Relaxed structures: GaAl3P3As

In GaAl3P3As, every P atom was replaced by N or Sb. Each began in the structure of GaAl3P3As, and the atoms and the lattice relaxed within its symmetry.

GaAl3P3As (Pm), relaxed in LDA (GPAW):
{"group": "Pm", "cell": {"a": 6.715, "b": 3.881, "c": 6.718, "beta": 109.44}, "sites": [["Al", "1a", 0.5025, 0, 0.5075], ["Al", "1b", 0.5041, 0.5, 0.9944], ["Al", "1b", 0.9993, 0.5, 0.5005], ["As", "1a", 0.3765, 0, 0.126], ["Ga", "1a", 0.9944, 0, 0.9978], ["P", "1a", 0.8747, 0, 0.6239], ["P", "1b", 0.3738, 0.5, 0.6239], ["P", "1b", 0.8746, 0.5, 0.126]]}

GaAl3N3As (Pm), relaxed in r2SCAN (VASP):
{"group": "Pm", "cell": {"a": 5.795, "b": 3.306, "c": 5.86, "beta": 109.44}, "sites": [["Al", "1a", 0.5175, 0, 0.5456], ["Al", "1b", 0.5322, 0.5, 0.9646], ["Al", "1b", 0.997, 0.5, 0.4989], ["As", "1a", 0.3722, 0, 0.1323], ["Ga", "1a", 0.9595, 0, 0.9851], ["N", "1a", 0.8711, 0, 0.6156], ["N", "1b", 0.3818, 0.5, 0.6267], ["N", "1b", 0.8687, 0.5, 0.1312]]}

GaAl3N3As (Pm), relaxed in PBEsol (VASP):
{"group": "Pm", "cell": {"a": 5.826, "b": 3.268, "c": 5.897, "beta": 109.72}, "sites": [["Al", "1a", 0.5191, 0, 0.5481], ["Al", "1b", 0.5348, 0.5, 0.962], ["Al", "1b", 0.9982, 0.5, 0.4989], ["As", "1a", 0.3699, 0, 0.1341], ["Ga", "1a", 0.9563, 0, 0.9831], ["N", "1a", 0.8718, 0, 0.6159], ["N", "1b", 0.3796, 0.5, 0.6255], ["N", "1b", 0.8704, 0.5, 0.1323]]}

GaAl3Sb3As (Pm), relaxed in r2SCAN (VASP):
{"group": "Pm", "cell": {"a": 7.41, "b": 4.277, "c": 7.415, "beta": 109.44}, "sites": [["Al", "1a", 0.4829, 0, 0.4933], ["Al", "1b", 0.0098, 0.5, 0.4899], ["Al", "1b", 0.501, 0.5, 0.0021], ["As", "1a", 0.1239, 0, 0.3745], ["Ga", "1a", 0.0055, 0, 0.0136], ["Sb", "1a", 0.626, 0, 0.8742], ["Sb", "1b", 0.1247, 0.5, 0.875], ["Sb", "1b", 0.6262, 0.5, 0.3774]]}

GaAl3Sb3As (Pm), relaxed in PBEsol (VASP):
{"group": "Pm", "cell": {"a": 7.396, "b": 4.27, "c": 7.396, "beta": 109.42}, "sites": [["Al", "1a", 0.4826, 0, 0.4932], ["Al", "1b", 0.0102, 0.5, 0.4901], ["Al", "1b", 0.5012, 0.5, 0.0027], ["As", "1a", 0.1232, 0, 0.3734], ["Ga", "1a", 0.005, 0, 0.0129], ["Sb", "1a", 0.6262, 0, 0.8742], ["Sb", "1b", 0.1246, 0.5, 0.8751], ["Sb", "1b", 0.6269, 0.5, 0.3784]]}

GaAl3Sb3As (Pm), relaxed in LDA (GPAW):
{"group": "Pm", "cell": {"a": 7.319, "b": 4.226, "c": 7.321, "beta": 109.42}, "sites": [["Al", "1a", 0.4833, 0, 0.4936], ["Al", "1b", 0.0097, 0.5, 0.4903], ["Al", "1b", 0.5014, 0.5, 0.0027], ["As", "1a", 0.1233, 0, 0.3738], ["Ga", "1a", 0.0047, 0, 0.012], ["Sb", "1a", 0.6261, 0, 0.8743], ["Sb", "1b", 0.1247, 0.5, 0.875], ["Sb", "1b", 0.6268, 0.5, 0.3783]]}
